Relaxed structures from a DFT study of interstitial W in InAs (F-43m)

They can include metastable forms and reference structures, such as a clean host or a free molecule. Learned potentials proposed many of the starting structures, and made any amorphous part.

A periodic cell (As27In27W, charge +4), relaxed in r2SCAN+rVV10:
55
Lattice="9.1235 0 -9.1235 0 9.1235 -9.1235 9.1235 9.1235 0" pbc="T T T"
As 13.706 13.657 -16.762
As 10.679 10.689 -16.694
As 16.722 16.733 -16.721
In 9.122 6.126 -15.186
In 12.12 9.106 -15.192
In 15.193 12.187 -15.193
As 10.64 7.596 -13.669
As 13.724 10.586 -13.727
As 16.751 13.659 -13.705
As 7.615 10.682 -13.632
As 13.616 16.594 -13.628
As 10.769 13.76 -13.54
In 6.282 6.12 -12.156
In 12.153 6.096 -12.152
In 9.12 9.105 -12.185
In 12.162 11.896 -12.159
W 12.152 15.194 -12.152
In 9.145 3.062 -12.136
In 15.195 9.107 -12.12
As 13.538 13.734 -10.769
As 16.699 10.68 -10.672
As 10.667 16.584 -10.687
As 10.646 4.574 -10.649
As 7.627 7.649 -10.577
As 13.669 7.596 -10.645
As 10.591 10.591 -10.594
As 4.58 10.652 -10.601
As 7.548 13.645 -10.604
In 6.117 3.043 -9.055
In 12.14 3.061 -9.148
In 9.125 6.047 -9.134
In 15.193 6.129 -9.124
In 12.186 9.103 -9.121
In 6.1 9.162 -9.084
In 9.123 12.183 -9.118
In 9.056 0.159 -9.034
In 3.021 6.116 -8.888
As 7.59 4.603 -7.588
As 10.569 7.648 -7.639
As 4.605 7.651 -7.557
As 7.597 10.695 -7.591
As 13.632 10.667 -7.605
As 10.604 13.646 -7.547
In 12.172 6.135 -6.304
In 6.159 0.152 -6.14
In 9.081 3.06 -6.106
In 6.049 6.053 -6.053
In 9.097 9.162 -6.093
In 3.054 3.052 -6.031
As 7.552 7.65 -4.614
As 10.605 10.652 -4.574
As 4.535 4.575 -4.535
In 6.035 3.054 -3.05
In 3.027 0.148 -3.017
In 8.88 6.12 -3.019

A periodic cell (As27In27W, charge +4, atomic moments summing to 1.6 μB), relaxed in r2SCAN+rVV10:
55
Lattice="9.1235 0 -9.1235 0 9.1235 -9.1235 9.1235 9.1235 0" pbc="T T T"
As 10.711 10.666 -16.696
As 13.714 13.669 -16.736
As 16.727 16.707 -16.73
In 9.135 6.1 -15.194
In 15.194 12.163 -15.194
As 13.75 10.518 -13.755
As 10.647 7.57 -13.676
As 16.729 13.671 -13.713
As 13.644 16.681 -13.657
As 7.633 10.668 -13.619
As 10.83 13.688 -13.501
In 9.134 3.08 -12.161
In 9.114 9.052 -12.181
In 12.16 11.765 -12.17
W 12.17 15.344 -12.164
In 6.244 6.082 -12.132
As 13.5 13.675 -10.839
As 13.678 7.567 -10.655
As 16.697 10.661 -10.713
As 10.679 16.682 -10.688
As 10.645 4.562 -10.646
As 7.606 7.62 -10.585
As 10.578 10.518 -10.577
As 4.611 10.691 -10.593
As 7.601 13.666 -10.618
In 6.129 3.01 -9.073
In 12.161 3.079 -9.135
In 9.134 6.053 -9.136
In 15.197 6.098 -9.139
In 12.183 9.045 -9.118
In 6.11 9.162 -9.092
In 9.139 12.16 -9.132
In 9.018 0.179 -9.009
In 3.081 6.076 -8.966
As 7.601 4.587 -7.599
As 4.616 7.619 -7.598
As 10.586 7.615 -7.608
As 7.607 10.693 -7.598
As 13.616 10.659 -7.631
As 10.619 13.673 -7.6
In 6.201 0.179 -6.193
In 12.139 6.08 -6.25
In 9.094 3.026 -6.115
In 3.044 3.081 -6.071
In 6.064 6.055 -6.064
In 3.02 9.049 -6.088
In 9.104 9.159 -6.101
As 4.554 4.563 -4.556
As 7.6 7.614 -4.618
As 10.602 10.689 -4.605
In 8.964 6.081 -3.066
In 3.05 0.247 -3.039
In 6.072 3.08 -3.044
In 3.037 6.063 -3.04
In 6.089 9.049 -3.026

A periodic cell (As27In27W, charge +2), relaxed in r2SCAN+rVV10:
55
Lattice="9.1235 0 -9.1235 0 9.1235 -9.1235 9.1235 9.1235 0" pbc="T T T"
In 15.249 15.219 -18.208
As 10.705 10.716 -16.674
As 13.701 13.71 -16.674
As 16.726 16.81 -16.724
In 15.164 12.137 -15.159
In 18.209 15.22 -15.244
In 9.214 12.282 -15.13
As 13.8 10.346 -13.794
As 10.617 7.548 -13.7
As 16.673 13.714 -13.696
As 13.675 16.724 -13.705
As 7.657 10.724 -13.635
As 11.018 13.606 -13.307
In 9.111 3.111 -12.182
In 12.166 6.09 -12.158
In 9.033 9.009 -12.211
In 12.158 11.48 -12.175
W 12.16 15.488 -12.168
In 6.101 6.077 -12.082
As 13.306 13.599 -11.034
As 16.685 10.716 -10.691
As 10.617 16.721 -10.659
As 10.649 4.571 -10.643
As 7.568 7.572 -10.587
As 13.709 7.551 -10.619
As 4.617 10.71 -10.593
As 7.656 13.71 -10.634
As 10.536 10.35 -10.533
In 9.176 12.143 -9.169
In 15.133 12.272 -9.191
In 12.19 3.104 -9.107
In 9.111 6.038 -9.116
In 3.131 6.08 -9.11
In 6.112 9.16 -9.089
In 9.066 0.234 -9.045
In 12.216 9.006 -9.034
As 10.636 13.721 -7.661
As 7.602 4.523 -7.601
As 4.615 7.574 -7.633
As 10.584 7.571 -7.576
As 7.611 10.716 -7.601
As 13.631 10.716 -7.646
In 2.989 9 -6.159
In 6.156 0.239 -6.144
In 3.022 3.115 -6.098
In 6.09 6.04 -6.093
In 12.078 6.068 -6.115
In 9.106 9.16 -6.101
As 4.558 4.575 -4.558
As 7.629 7.575 -4.623
As 10.602 10.713 -4.606
In 9.091 6.066 -3.137
In 3.046 0.25 -3.033
In 6.098 3.106 -3.025
In 6.173 9.006 -2.985

A periodic cell (As27In27W, charge +2, atomic moments summing to 1.6 μB), relaxed in r2SCAN+rVV10:
55
Lattice="9.1235 0 -9.1235 0 9.1235 -9.1235 9.1235 9.1235 0" pbc="T T T"
As 10.674 10.689 -16.698
As 13.687 13.663 -16.72
As 16.714 16.751 -16.712
In 9.125 6.102 -15.219
In 15.189 12.154 -15.189
As 10.629 7.592 -13.687
As 13.734 10.521 -13.733
As 16.735 13.674 -13.72
As 13.672 16.689 -13.687
As 7.647 10.72 -13.647
As 10.814 13.726 -13.465
In 6.199 6.072 -12.161
In 12.152 6.104 -12.152
In 9.082 9.085 -12.188
In 12.162 11.825 -12.157
In 9.111 3.076 -12.145
W 12.16 15.367 -12.132
As 13.519 13.695 -10.83
As 16.669 10.712 -10.651
As 10.635 4.58 -10.643
As 7.586 7.61 -10.613
As 13.682 7.59 -10.624
As 10.585 10.524 -10.58
As 4.58 10.675 -10.617
As 7.57 13.669 -10.595
As 10.594 16.704 -10.636
In 6.035 3.108 -9.082
In 12.151 3.071 -9.135
In 9.101 6.064 -9.123
In 15.191 6.101 -9.091
In 6.084 9.147 -9.109
In 12.181 9.075 -9.074
In 9.127 12.158 -9.125
In 9.035 0.17 -9.037
In 3.029 6.115 -9.013
As 7.594 4.573 -7.586
As 4.593 7.608 -7.598
As 10.587 7.599 -7.597
As 7.596 10.667 -7.597
As 13.638 10.67 -7.59
As 10.628 13.673 -7.602
In 12.159 6.103 -6.192
In 6.164 0.161 -6.112
In 3.03 3.073 -6.054
In 9.167 3.128 -6.069
In 6.07 6.065 -6.067
In 3.008 9.078 -6.11
In 9.104 9.142 -6.081
As 7.592 7.606 -4.583
As 10.598 10.677 -4.571
As 4.541 4.582 -4.544
In 3.025 0.167 -3.029
In 6.066 3.075 -3.041
In 8.977 6.079 -3.021
In 6.111 9.082 -2.995

A periodic cell (As27In27W), relaxed in r2SCAN+rVV10:
55
Lattice="9.1235 0 -9.1235 0 9.1235 -9.1235 9.1235 9.1235 0" pbc="T T T"
In 12.241 12.253 -18.082
In 15.166 15.187 -18.073
As 10.632 10.715 -16.665
As 16.7 16.806 -16.693
As 13.993 13.438 -16.39
In 18.076 15.18 -15.162
In 12.221 9.286 -15.122
As 13.974 10.981 -13.955
As 16.395 13.439 -13.974
As 10.64 7.594 -13.738
As 7.559 10.675 -13.657
W 13.668 13.614 -13.687
As 10.574 13.774 -13.579
As 13.621 16.757 -13.619
In 9.088 9.08 -12.241
In 15.142 9.288 -12.208
In 18.086 12.244 -12.23
In 6.06 6.098 -12.086
In 12.122 6.123 -12.121
In 12.049 12.08 -12.116
As 10.652 4.494 -10.65
As 7.636 7.509 -10.694
As 10.654 10.529 -10.684
As 13.74 7.598 -10.645
As 4.541 10.697 -10.591
As 16.684 10.705 -10.616
As 7.55 13.725 -10.578
As 13.552 13.725 -10.6
As 10.586 16.816 -10.579
In 9.264 12.25 -9.255
In 6.029 9.02 -9.234
In 9.094 0.113 -9.067
In 9.123 5.988 -9.128
In 2.97 6.175 -9.061
In 12.233 9.101 -9.119
In 15.134 12.208 -9.122
As 8.171 10.115 -8.149
As 10.695 7.519 -7.663
As 7.555 4.566 -7.569
As 4.534 7.668 -7.551
As 13.646 10.674 -7.567
As 10.59 13.73 -7.553
In 6.679 11.556 -6.671
In 3.012 3.083 -6.057
In 6.064 6.123 -6.061
In 12.096 6.115 -6.089
In 6.026 0.017 -6.033
In 9.111 3.094 -6.018
In 9.263 9.005 -6.016
As 4.535 4.604 -4.532
As 7.554 7.67 -4.536
As 10.603 10.699 -4.534
In 2.987 0.068 -2.978
In 6.058 3.079 -3.007
In 9.046 6.182 -2.948

A periodic cell (As27In27W, atomic moments summing to 1.5 μB), relaxed in r2SCAN+rVV10:
55
Lattice="9.1235 0 -9.1235 0 9.1235 -9.1235 9.1235 9.1235 0" pbc="T T T"
In 12.171 12.185 -18.214
As 13.749 13.666 -16.72
As 10.652 10.743 -16.608
As 16.628 16.761 -16.62
In 12.207 15.164 -15.213
In 9.188 12.327 -15.037
As 13.929 10.255 -13.904
As 10.619 7.553 -13.693
As 16.728 13.658 -13.735
As 7.626 10.675 -13.633
As 13.575 16.748 -13.564
As 11.066 13.524 -13.453
In 12.349 11.52 -12.342
In 9.055 9.029 -12.165
In 18.218 12.176 -12.155
In 15.217 15.152 -12.197
W 11.998 15.358 -11.997
As 13.454 13.522 -11.043
As 7.704 13.766 -10.699
As 10.636 4.55 -10.631
As 7.556 7.525 -10.624
As 13.701 7.554 -10.615
As 10.651 10.459 -10.65
As 4.613 10.713 -10.613
As 16.626 10.738 -10.617
As 10.447 17.081 -10.544
In 3.018 6.26 -9.231
In 9.239 12.197 -9.242
In 15.035 12.332 -9.171
In 9.094 6.034 -9.091
In 12.169 9.03 -9.056
In 6.104 9.133 -9.123
In 6.145 15.19 -9.121
In 8.925 0.247 -8.883
As 4.596 7.561 -7.654
As 7.698 10.676 -7.7
As 10.686 13.78 -7.713
As 7.583 4.506 -7.578
As 10.628 7.526 -7.557
As 13.63 10.677 -7.622
In 2.988 8.996 -6.181
In 3.012 3.126 -6.136
In 6.082 6.063 -6.096
In 9.128 9.135 -6.106
In 6.132 12.089 -6.125
In 9.12 15.189 -6.13
In 6.009 0.132 -6.008
As 4.561 4.564 -4.564
As 7.64 7.565 -4.614
As 10.61 10.729 -4.628
In 9.213 6.217 -3.073
In 6.123 3.108 -3.016
In 3.042 6.07 -3.035
In 6.208 8.994 -2.965
In 2.902 0.245 -2.92

A periodic cell (As27In27W, charge -2), relaxed in r2SCAN+rVV10:
55
Lattice="9.1235 0 -9.1235 0 9.1235 -9.1235 9.1235 9.1235 0" pbc="T T T"
In 15.16 15.249 -18.086
As 13.744 13.575 -16.672
As 10.647 10.747 -16.633
As 16.719 16.733 -16.589
In 12.221 9.2 -15.194
In 6.184 9.147 -15.041
In 12.338 14.836 -14.899
As 10.681 7.645 -13.694
As 13.885 10.52 -13.652
As 16.802 13.602 -13.677
As 13.503 16.925 -13.668
As 7.705 10.767 -13.624
As 10.543 13.449 -13.098
In 15.198 15.12 -12.322
In 9.214 9.192 -12.12
W 12.524 14.842 -12.129
In 12.633 12.067 -11.981
As 10.79 16.559 -11.641
As 7.602 7.561 -10.771
As 10.66 4.576 -10.657
As 4.483 10.695 -10.689
As 13.72 7.584 -10.606
As 17.023 10.357 -10.574
As 10.836 10.595 -10.573
As 7.445 13.683 -10.5
As 13.532 13.944 -10.06
In 6.033 9.075 -9.287
In 15.274 11.989 -9.332
In 9.175 12.143 -9.208
In 11.479 15.863 -9.189
In 12.152 3.064 -9.094
In 9.111 6.113 -9.127
In 0.337 8.826 -8.929
In 12.184 8.992 -8.947
As 4.406 7.662 -7.777
As 7.647 10.531 -7.759
As 10.587 13.822 -7.753
As 7.579 4.476 -7.721
As 13.789 10.587 -7.581
As 10.776 7.321 -7.442
In 5.93 6.025 -6.37
In 12.207 12.295 -6.345
In 9.164 8.997 -6.197
In 6.226 12.048 -6.114
In 9.217 3.266 -6.023
In 0.027 6.043 -6.03
As 10.469 10.909 -4.904
As 7.428 7.555 -4.826
As 4.537 4.576 -4.645
In 2.936 0.47 -3.357
In 8.678 5.949 -3.195
In 3.072 6.106 -3.059
In 0.022 2.984 -2.991
In 6.045 3.087 -3.045
In 6.245 9.011 -3.003

A periodic cell (As27In27W, charge +6), relaxed in r2SCAN+rVV10:
55
Lattice="9.1235 0 -9.1235 0 9.1235 -9.1235 9.1235 9.1235 0" pbc="T T T"
As 13.732 13.616 -16.756
As 10.745 10.59 -16.724
As 16.744 16.59 -16.737
As 10.685 7.542 -13.67
As 13.752 10.587 -13.733
As 16.774 13.628 -13.712
As 7.635 10.592 -13.604
As 10.789 13.775 -13.569
As 13.613 16.597 -13.579
In 9.207 9.055 -12.176
W 12.195 15.161 -12.166
In 6.393 6.121 -12.15
In 12.213 11.889 -12.149
As 10.783 16.599 -10.75
As 10.673 4.518 -10.664
As 13.682 7.53 -10.675
As 16.731 10.581 -10.748
As 13.612 13.785 -10.748
As 7.689 7.652 -10.557
As 10.634 10.587 -10.604
As 4.651 10.654 -10.583
As 7.609 13.618 -10.623
In 9.184 6.01 -9.163
In 12.191 9.031 -9.181
In 6.157 9.159 -9.077
In 9.163 12.158 -9.127
In 8.987 0.111 -8.98
In 6.239 2.842 -8.996
In 3.087 6.123 -8.843
As 10.589 7.623 -7.653
As 7.616 4.586 -7.617
As 13.619 10.582 -7.623
As 7.644 10.694 -7.594
As 10.652 13.63 -7.583
As 4.676 7.654 -7.545
In 12.197 6.112 -6.353
In 6.259 0.111 -6.241
In 9 2.853 -6.233
In 3.08 3.037 -6.062
In 6.072 6.013 -6.051
In 9.117 9.136 -6.119
In 6.107 12.158 -6.079
In 0.066 6.057 -6.047
In 3.052 9.053 -6.03
As 4.573 4.521 -4.559
As 7.584 7.624 -4.646
As 10.618 10.643 -4.622
In 6.08 3.044 -3.059
In 3.058 6.018 -3.051
In 3.079 0.251 -3.04
In 0.049 3.034 -3.039
In 8.888 6.113 -3.038
In 6.048 9.03 -3.049
In 6.061 6.047 -0.052
In 3.047 3.039 -0.033

A periodic cell (As27In27W, charge -1, atomic moments summing to 0.7 μB), relaxed in r2SCAN+rVV10:
55
Lattice="9.1235 0 -9.1235 0 9.1235 -9.1235 9.1235 9.1235 0" pbc="T T T"
In 15.144 15.232 -18.086
As 10.655 10.686 -16.69
As 13.696 13.619 -16.634
As 16.745 16.72 -16.64
In 9.249 12.288 -15.163
In 6.215 9.104 -15.055
In 12.269 15.032 -14.985
As 10.671 7.626 -13.707
As 13.814 10.547 -13.654
As 16.778 13.628 -13.684
As 7.705 10.743 -13.626
As 13.524 16.923 -13.613
As 10.615 13.548 -13.198
In 15.233 15.134 -12.266
In 9.13 3.024 -12.118
In 9.182 9.141 -12.139
W 12.544 14.864 -12.139
In 12.422 11.967 -11.989
As 10.836 16.6 -11.603
As 10.666 4.582 -10.653
As 7.599 7.562 -10.724
As 4.501 10.725 -10.687
As 13.715 7.581 -10.608
As 17.023 10.374 -10.592
As 10.737 10.544 -10.541
As 7.454 13.68 -10.509
As 13.533 13.711 -10.184
In 6.016 9.087 -9.271
In 15.39 11.967 -9.208
In 9.131 12.137 -9.172
In 11.623 15.706 -9.249
In 12.158 3.077 -9.088
In 9.126 6.104 -9.125
In 0.371 8.769 -9.029
In 12.217 9.021 -8.969
As 4.43 7.63 -7.766
As 10.592 13.795 -7.754
As 7.632 4.504 -7.657
As 7.586 10.559 -7.722
As 13.811 10.578 -7.562
As 10.728 7.418 -7.475
In 5.959 6.038 -6.321
In 12.228 12.297 -6.343
In 9.129 9.05 -6.168
In 0.024 6.037 -6.054
In 3.089 9.168 -6.091
In 6.172 12.083 -6.089
As 10.467 10.941 -4.9
As 7.446 7.574 -4.776
As 4.542 4.578 -4.638
In 2.953 0.524 -3.365
In 6.062 3.091 -3.058
In 8.725 5.991 -3.132
In 3.064 6.11 -3.062
In 6.199 9.055 -2.998

A periodic cell (As27In27W, charge -1, atomic moments summing to 2.1 μB), relaxed in r2SCAN+rVV10:
55
Lattice="9.1235 0 -9.1235 0 9.1235 -9.1235 9.1235 9.1235 0" pbc="T T T"
In 15.202 15.198 -18.179
As 13.693 13.595 -16.718
As 10.633 10.744 -16.608
As 16.76 16.645 -16.622
In 11.979 14.862 -15.183
In 6.257 9.169 -15.149
In 12.221 9.32 -15.051
As 13.479 16.709 -13.874
As 10.685 7.649 -13.675
As 7.71 10.76 -13.657
As 16.724 13.634 -13.624
As 13.876 10.631 -13.516
As 10.931 13.198 -13.308
In 6.205 6.339 -12.367
In 9.318 9.305 -12.142
W 12.43 14.989 -12.116
In 12.985 12.125 -11.465
As 10.601 16.616 -11.407
As 10.632 4.543 -10.687
As 7.678 7.753 -10.735
As 4.466 10.631 -10.729
As 13.724 7.576 -10.613
As 7.557 13.638 -10.609
As 17 10.326 -10.549
As 10.855 10.692 -10.521
As 13.835 14.569 -10.217
In 15.047 11.834 -9.448
In 8.966 5.998 -9.232
In 6.025 9.135 -9.216
In 12.12 3.018 -9.13
In 9.161 12.134 -9.136
In 2.485 6.736 -9.035
In 12.151 8.974 -8.987
In 0.312 8.873 -8.922
As 7.359 4.396 -7.884
As 7.585 10.609 -7.675
As 10.644 13.77 -7.696
As 10.562 7.369 -7.606
As 4.453 7.782 -7.602
As 13.712 10.511 -7.521
In 5.932 5.996 -6.344
In 9.079 3.341 -6.155
In 9.058 8.992 -6.18
In 12.181 12.212 -6.223
In 6.116 12.099 -6.067
In 0.051 6.005 -5.988
As 7.519 7.401 -4.758
As 10.48 10.762 -4.817
As 4.529 4.557 -4.614
In 8.962 5.688 -3.373
In 12.117 9.365 -3.358
In 6.042 3.044 -3.059
In 3.062 6.101 -3.042
In 6.277 8.971 -3.033
In 9.101 12.063 -2.983

A periodic cell (As27In27W, charge +1, atomic moments summing to 0.7 μB), relaxed in r2SCAN+rVV10:
55
Lattice="9.1235 0 -9.1235 0 9.1235 -9.1235 9.1235 9.1235 0" pbc="T T T"
In 15.222 15.216 -18.211
As 13.705 13.625 -16.754
As 10.684 10.688 -16.683
As 16.726 16.789 -16.723
In 9.25 12.299 -15.138
As 13.796 16.684 -13.832
As 10.651 7.559 -13.703
As 13.736 10.503 -13.749
As 7.708 10.717 -13.651
As 16.734 13.647 -13.737
As 10.899 13.795 -13.421
In 6.166 6.081 -12.229
In 9.118 9.052 -12.182
In 12.16 11.828 -12.169
In 6.106 12.171 -12.167
In 18.224 12.173 -12.161
W 12.162 15.611 -12.171
As 13.43 13.776 -10.901
As 10.637 4.548 -10.659
As 16.623 10.726 -10.666
As 7.598 7.563 -10.646
As 13.687 7.556 -10.632
As 10.595 10.503 -10.577
As 4.594 10.659 -10.645
As 7.596 13.645 -10.592
As 10.517 16.692 -10.509
In 15.088 12.307 -9.165
In 9.04 0.217 -9.068
In 9.102 6.03 -9.13
In 12.175 9.044 -9.084
In 6.082 9.1 -9.149
In 9.131 12.115 -9.108
In 2.978 6.099 -9.017
As 7.611 4.513 -7.598
As 4.604 7.559 -7.613
As 10.601 7.559 -7.604
As 7.603 10.59 -7.604
As 13.648 10.681 -7.642
As 10.627 13.63 -7.577
In 12.22 6.091 -6.202
In 6.169 0.214 -6.118
In 3.045 3.032 -6.051
In 6.107 6.036 -6.085
In 3.039 9.047 -6.13
In 9.132 9.102 -6.061
In 6.078 12.112 -6.093
In 9.109 15.218 -6.115
As 4.576 4.544 -4.557
As 7.604 7.572 -4.566
As 10.617 10.654 -4.553
In 3.044 0.113 -3.034
In 3.048 6.056 -3.047
In 9.025 6.091 -2.974
In 6.097 9.061 -3.019
In 3.034 3.035 -0.032

A periodic cell (As27In27W, charge +1, atomic moments summing to 2.3 μB), relaxed in r2SCAN+rVV10:
55
Lattice="9.1235 0 -9.1235 0 9.1235 -9.1235 9.1235 9.1235 0" pbc="T T T"
In 15.225 15.209 -18.229
As 10.693 10.698 -16.674
As 13.696 13.668 -16.73
As 16.733 16.759 -16.731
In 9.198 12.274 -15.155
In 18.233 15.214 -15.221
As 13.772 16.729 -13.751
As 10.636 7.577 -13.692
As 13.75 10.516 -13.726
As 16.731 13.658 -13.714
As 7.671 10.706 -13.649
As 10.851 13.686 -13.469
In 9.123 3.052 -12.164
In 6.171 6.089 -12.193
In 12.162 6.08 -12.162
In 9.098 9.072 -12.177
W 12.112 15.444 -12.223
In 12.191 11.83 -12.13
As 13.512 13.738 -10.823
As 16.693 10.678 -10.669
As 10.641 4.559 -10.648
As 7.596 7.584 -10.617
As 13.694 7.571 -10.635
As 10.601 10.513 -10.572
As 4.561 10.639 -10.649
As 7.594 13.661 -10.631
As 10.582 16.713 -10.571
In 15.146 12.245 -9.182
In 9.103 6.041 -9.116
In 6.072 9.12 -9.13
In 12.192 9.054 -9.073
In 9.125 12.144 -9.131
In 9.087 0.173 -9.046
In 3.016 6.081 -9.036
As 7.597 4.519 -7.608
As 4.589 7.577 -7.607
As 10.604 7.574 -7.6
As 7.587 10.642 -7.614
As 13.66 10.677 -7.635
As 10.617 13.655 -7.595
In 12.203 6.126 -6.161
In 6.175 0.177 -6.134
In 3.04 3.046 -6.079
In 6.085 6.034 -6.096
In 3.03 9.067 -6.107
In 9.106 9.118 -6.094
In 6.068 12.145 -6.079
As 4.552 4.556 -4.558
As 7.601 7.571 -4.598
As 10.608 10.656 -4.592
In 3.018 0.099 -3.075
In 6.073 3.044 -3.044
In 9.037 6.113 -3.007
In 6.129 9.056 -3.015
In 3.047 3.051 -0.016

A periodic cell (As27In27W, charge +3, atomic moments summing to 0.8 μB), relaxed in r2SCAN+rVV10:
55
Lattice="9.1235 0 -9.1235 0 9.1235 -9.1235 9.1235 9.1235 0" pbc="T T T"
As 10.686 10.7 -16.686
As 13.709 13.671 -16.736
As 16.717 16.77 -16.714
In 9.107 6.125 -15.199
In 15.186 12.166 -15.185
As 10.63 7.593 -13.675
As 13.743 10.514 -13.746
As 16.727 13.675 -13.704
As 13.661 16.655 -13.686
As 7.625 10.705 -13.631
As 10.843 13.715 -13.46
In 9.077 9.075 -12.184
In 12.144 11.758 -12.162
W 12.158 15.365 -12.151
In 9.13 3.079 -12.146
In 6.214 6.083 -12.137
In 12.154 6.103 -12.148
As 13.458 13.692 -10.856
As 16.69 10.699 -10.671
As 10.623 16.656 -10.651
As 10.641 4.582 -10.641
As 7.587 7.616 -10.589
As 13.68 7.595 -10.63
As 10.562 10.511 -10.564
As 4.586 10.678 -10.605
As 7.578 13.671 -10.602
In 6.076 3.088 -9.096
In 12.153 3.077 -9.135
In 9.115 6.061 -9.12
In 15.207 6.126 -9.107
In 12.187 9.074 -9.079
In 6.092 9.161 -9.093
In 9.127 12.165 -9.12
In 9.05 0.19 -9.03
In 3.05 6.084 -8.971
As 7.594 4.582 -7.586
As 4.595 7.618 -7.595
As 10.587 7.613 -7.595
As 7.598 10.683 -7.587
As 13.625 10.697 -7.614
As 10.603 13.679 -7.58
In 12.142 6.078 -6.23
In 6.151 0.193 -6.141
In 9.127 3.095 -6.071
In 6.062 6.063 -6.064
In 3.001 9.072 -6.101
In 9.106 9.156 -6.081
In 3.03 3.082 -6.049
As 7.589 7.618 -4.597
As 10.607 10.676 -4.573
As 4.539 4.585 -4.541
In 3.04 0.177 -3.027
In 6.055 3.081 -3.039
In 8.956 6.082 -3.046
In 6.106 9.08 -2.997

A periodic cell (As27In27W, charge +3, atomic moments summing to 2.4 μB), relaxed in r2SCAN+rVV10:
55
Lattice="9.1235 0 -9.1235 0 9.1235 -9.1235 9.1235 9.1235 0" pbc="T T T"
As 10.689 10.68 -16.69
As 13.7 13.672 -16.725
As 16.713 16.72 -16.715
In 9.122 6.1 -15.188
In 15.19 12.164 -15.189
As 10.633 7.588 -13.674
As 13.73 10.543 -13.732
As 16.721 13.678 -13.704
As 13.652 16.71 -13.676
As 7.625 10.69 -13.622
As 10.78 13.695 -13.524
In 9.122 3.087 -12.154
In 12.152 6.089 -12.152
In 9.096 9.072 -12.173
In 12.148 11.835 -12.161
In 6.2 6.078 -12.138
W 12.168 15.366 -12.138
As 13.529 13.667 -10.781
As 16.686 10.68 -10.686
As 10.635 16.714 -10.651
As 10.638 4.574 -10.64
As 7.588 7.617 -10.598
As 13.675 7.588 -10.637
As 10.576 10.539 -10.581
As 4.595 10.687 -10.594
As 7.584 13.676 -10.601
In 6.101 3.05 -9.07
In 12.156 3.083 -9.128
In 9.123 6.075 -9.132
In 15.185 6.1 -9.119
In 12.171 9.071 -9.103
In 6.096 9.153 -9.09
In 9.126 12.165 -9.12
In 9.019 0.168 -9.01
In 3.047 6.092 -8.979
As 7.594 4.603 -7.59
As 4.594 7.62 -7.588
As 10.589 7.615 -7.6
As 7.599 10.681 -7.591
As 13.618 10.674 -7.612
As 10.61 13.68 -7.588
In 6.174 0.169 -6.159
In 12.141 6.085 -6.213
In 3.029 3.088 -6.057
In 9.101 3.065 -6.097
In 6.056 6.074 -6.054
In 3.014 9.073 -6.082
In 9.101 9.151 -6.087
As 7.592 7.615 -4.594
As 10.597 10.687 -4.585
As 4.543 4.576 -4.542
In 3.036 0.222 -3.027
In 6.063 3.089 -3.028
In 8.976 6.082 -3.042
In 6.087 9.072 -3.017

A periodic cell (As27In27W, charge +5, atomic moments summing to 0.7 μB), relaxed in r2SCAN+rVV10:
55
Lattice="9.1235 0 -9.1235 0 9.1235 -9.1235 9.1235 9.1235 0" pbc="T T T"
As 13.731 13.612 -16.769
As 10.724 10.612 -16.716
As 16.747 16.624 -16.736
As 10.682 7.546 -13.671
As 13.75 10.57 -13.737
As 16.781 13.624 -13.714
As 7.645 10.618 -13.629
As 10.79 13.738 -13.57
As 13.637 16.577 -13.619
In 6.357 6.111 -12.156
In 9.181 9.063 -12.189
In 12.204 11.885 -12.155
W 12.194 15.159 -12.167
As 13.605 13.736 -10.759
As 10.675 4.521 -10.664
As 13.687 7.537 -10.672
As 16.727 10.605 -10.721
As 10.745 16.58 -10.724
As 7.679 7.64 -10.567
As 4.637 10.638 -10.598
As 10.628 10.569 -10.602
As 7.596 13.613 -10.624
In 9.175 6.01 -9.158
In 12.209 9.047 -9.159
In 6.151 9.155 -9.081
In 9.163 12.159 -9.13
In 9.028 0.109 -9.011
In 6.193 2.933 -9.038
In 3.087 6.117 -8.88
As 10.593 7.621 -7.655
As 7.625 4.577 -7.612
As 13.643 10.603 -7.625
As 7.643 10.688 -7.593
As 10.655 13.627 -7.58
As 4.672 7.641 -7.548
In 12.199 6.105 -6.332
In 6.23 0.109 -6.203
In 9.076 2.959 -6.162
In 3.086 3.026 -6.06
In 6.084 6.008 -6.057
In 0.058 6.068 -6.058
In 3.041 9.058 -6.054
In 9.123 9.132 -6.108
In 6.101 12.159 -6.078
As 4.571 4.528 -4.557
As 7.584 7.619 -4.636
As 10.629 10.632 -4.607
In 6.078 3.03 -3.067
In 3.078 0.179 -3.039
In 0.049 3.026 -3.03
In 3.059 6.028 -3.047
In 8.913 6.103 -3.035
In 6.068 9.047 -3.032
In 3.042 3.023 -0.034
In 6.075 6.064 -0.039

A periodic cell (As27In27W, charge +4, atomic moments summing to 1.6 μB), relaxed in r2SCAN+rVV10:
55
Lattice="9.1235 0 -9.1235 0 9.1235 -9.1235 9.1235 9.1235 0" pbc="T T T"
As 13.734 13.534 -16.865
As 10.585 10.608 -16.679
As 16.781 16.728 -16.713
In 12.178 9.147 -15.214
In 15.209 12.223 -15.021
As 10.662 7.654 -13.688
As 7.615 10.609 -13.703
As 13.693 10.615 -13.678
As 10.675 13.624 -13.694
As 16.801 13.727 -13.674
As 13.766 16.719 -13.698
In 12.153 6.109 -12.2
In 9.138 9.143 -12.167
In 15.217 15.173 -12.154
In 12.226 12.168 -12.148
As 10.591 4.621 -10.72
As 7.637 7.584 -10.688
As 13.683 7.61 -10.707
As 10.699 10.615 -10.681
As 16.742 10.65 -10.65
As 7.591 13.615 -10.65
As 13.72 13.673 -10.641
As 10.713 16.767 -10.597
As 4.624 10.756 -10.515
In 6.111 3.041 -9.133
In 11.882 3.046 -9.144
In 3.094 6.061 -9.141
In 9.096 6.067 -9.121
In 15.211 6.252 -9.122
In 6.075 8.928 -9.145
In 12.226 9.14 -9.143
In 18.233 9.141 -9.145
W 6.208 12.174 -9.139
In 9.362 12.204 -9.146
As 10.669 7.598 -7.687
As 7.556 10.684 -7.687
As 7.605 4.553 -7.615
As 4.549 7.582 -7.568
As 13.722 10.642 -7.633
As 10.701 13.734 -7.566
In 9.085 3.055 -6.085
In 0.053 6.12 -6.067
In 6.122 6.069 -6.103
In 15.22 9.134 -6.13
In 12.22 12.149 -6.136
In 12.088 6.195 -5.998
In 9.265 9.074 -6.019
As 4.526 4.608 -4.611
As 7.6 7.618 -4.59
As 10.691 10.702 -4.571
In 6.073 3.063 -3.245
In 9.298 6.24 -3.155
In 12.17 9.102 -3.121
In 6.13 9.145 -3.034
In 9.118 12.14 -3.043
